Relaxed structures: In3NPAs

A uniaxial stress strained In3NPAs along [0001]. Positive strain is tensile. Indices refer to the conventional cell of the ordered crystal (P3m1). The atoms and the rest of the lattice relaxed, so that the only stress is the imposed one.

In3NPAs (P3m1), -1.5% uniaxial strain along [0001], relaxed in PBE (Quantum ESPRESSO):
{"group": "P3m1", "cell": {"a": 4.059, "c": 9.91}, "sites": [["As", "1b", "1/3", "2/3", 0.7417], ["In", "1a", 0, 0, 0.6303], ["In", "1b", "1/3", "2/3", 0.0074], ["In", "1c", "2/3", "1/3", 0.3589], ["N", "1a", 0, 0, 0.4117], ["P", "1c", "2/3", "1/3", 0.0999]]}

In3NPAs (P3m1), -0.75% uniaxial strain along [0001], relaxed in PBE (Quantum ESPRESSO):
{"group": "P3m1", "cell": {"a": 4.05, "c": 9.986}, "sites": [["As", "1b", "1/3", "2/3", 0.7422], ["In", "1a", 0, 0, 0.6297], ["In", "1b", "1/3", "2/3", 0.0069], ["In", "1c", "2/3", "1/3", 0.3585], ["N", "1a", 0, 0, 0.4124], ["P", "1c", "2/3", "1/3", 0.1004]]}

In3NPAs (P3m1), +0.75% uniaxial strain along [0001], relaxed in PBE (Quantum ESPRESSO):
{"group": "P3m1", "cell": {"a": 4.033, "c": 10.137}, "sites": [["As", "1b", "1/3", "2/3", 0.743], ["In", "1a", 0, 0, 0.6284], ["In", "1b", "1/3", "2/3", 0.006], ["In", "1c", "2/3", "1/3", 0.3578], ["N", "1a", 0, 0, 0.4135], ["P", "1c", "2/3", "1/3", 0.1013]]}

In3NPAs (P3m1), +1.5% uniaxial strain along [0001], relaxed in PBE (Quantum ESPRESSO):
{"group": "P3m1", "cell": {"a": 4.025, "c": 10.212}, "sites": [["As", "1b", "1/3", "2/3", 0.7433], ["In", "1a", 0, 0, 0.6278], ["In", "1b", "1/3", "2/3", 0.0056], ["In", "1c", "2/3", "1/3", 0.3576], ["N", "1a", 0, 0, 0.4141], ["P", "1c", "2/3", "1/3", 0.1017]]}

In3NPAs (P3m1), +1.5% uniaxial strain along [0001], other dimensions held, relaxed in PBE (Quantum ESPRESSO):
{"group": "P3m1", "cell": {"a": 4.042, "c": 10.212}, "sites": [["As", "1b", "1/3", "2/3", 0.743], ["In", "1a", 0, 0, 0.6281], ["In", "1b", "1/3", "2/3", 0.0058], ["In", "1c", "2/3", "1/3", 0.3576], ["N", "1a", 0, 0, 0.4142], ["P", "1c", "2/3", "1/3", 0.1013]]}
